Crystal record: YZrIn (P63/mmc)

YZrIn was built from ScZrIn (P63/mmc) by replacing Sc by Y.

Structure relaxed by r2SCAN in our DFT code. Relaxed separately: the hybrid HSE06 (our DFT code).

Computing times, on virtual CPUs of a shared AMD EPYC server
Method | k-points | One run
r2SCAN (our DFT code) | 9×9×6 | 35 s on 1 CPU
r2SCAN (our DFT code, second run) | 9×9×6 | 30 s on 1 CPU
MS1 (VASP) | 9×9×6 | not given
HSE06 (our DFT code) | 7×7×5 | 36 s on 4 CPUs
One run is the wall time to compute the 6-atom cell from scratch, at fixed geometry with those k-points, plus any analysis of its bands, orbitals and charges, which differs between methods.

A machine-learned potential finds that this structure, once disturbed, distorts and gains at least 10 meV per atom. The plasma energy is the unscreened one, from the bands' slopes on the Fermi surface, which was sampled on a fine grid of its own, and not on the k-mesh. It is not the plasmon's energy, which is shifted by transitions between bands. Among metals that have been measured, Drude fits to optical data mostly come within 10% of such values for simple and noble metals. They are up to about 40% lower for transition metals and their compounds, and lower still for strongly correlated ones. The mean over directions is a root mean square, and can be far from the value in any one direction: here the values in the basal plane and along c differ by a factor of up to 2.0. The product ρλ of resistivity and mean free path follows from the Fermi surface alone, which was sampled on a fine grid of its own, and not on the k-mesh. It assumes one mean free path λ for all electrons, and gives neither ρ nor λ by itself. The smaller it is, the less resistivity a thin film's or wire's surfaces add. As a guide to real films it is rough: among metals that have been measured, fits to resistivity against thickness match it for some, and are larger for most, at times tenfold. The mean over directions is a harmonic one, and can be far from the value in any one direction: here the values in the basal plane and along c differ by a factor of up to 3.3. HSE06 tends to make a metal's bands too wide and its moments too large, so a GGA is often nearer to measurement.

Property | Method and value
Formation energy (eV/atom) | r2SCAN gives −0.325, HSE06 gives −0.284
Volume per atom (Å³) | r2SCAN gives 25.22, HSE06 gives 25.20
Drude plasma energy (mean over directions), in eV | r2SCAN gives 3.46
Resistivity times mean free path, ρλ (mean over directions), in 10⁻¹⁶ Ω m² | r2SCAN gives 12.6

It has no band gap in r2SCAN, and the states at the Fermi level are mainly Zr d and Y d. It has none in HSE06 either.

At 0 K, PBEsol in our DFT code finds it unstable, with imaginary vibration at the zone centre (down to 67i cm⁻¹).

{"space_group": "P63/mmc (No. 194)", "abc_angstrom": [5.27, 5.27, 6.293], "angles": [90, 90, 120], "sites": [["Y", "2c", 0.3333, 0.6667, 0.25], ["Zr", "2a", 0, 0, 0], ["In", "2d", 0.6667, 0.3333, 0.25]]}